Relaxed structures: La2Pb

In La2Pb, every Pb atom was replaced by Ge or Sn. Each began in the structure of La2Pb, and the atoms and the lattice relaxed within its symmetry.

La2Ge (P63/mmc), unstable to distortion according to a learned potential, relaxed in PBE:
{"group": "P6_3/mmc", "cell": {"a": 5.383, "c": 6.817}, "sites": [["Ge", "2c", "1/3", "2/3", 0.25], ["La", "2a", 0, 0, 0], ["La", "2d", "1/3", "2/3", 0.75]]}

La2Sn (P63/mmc), held on the lattice of La2Pb, relaxed in PBE:
{"group": "P6_3/mmc", "cell": {"a": 5.763, "c": 6.953}, "sites": [["La", "2a", 0, 0, 0], ["La", "2d", "1/3", "2/3", 0.75], ["Sn", "2c", "1/3", "2/3", 0.25]]}
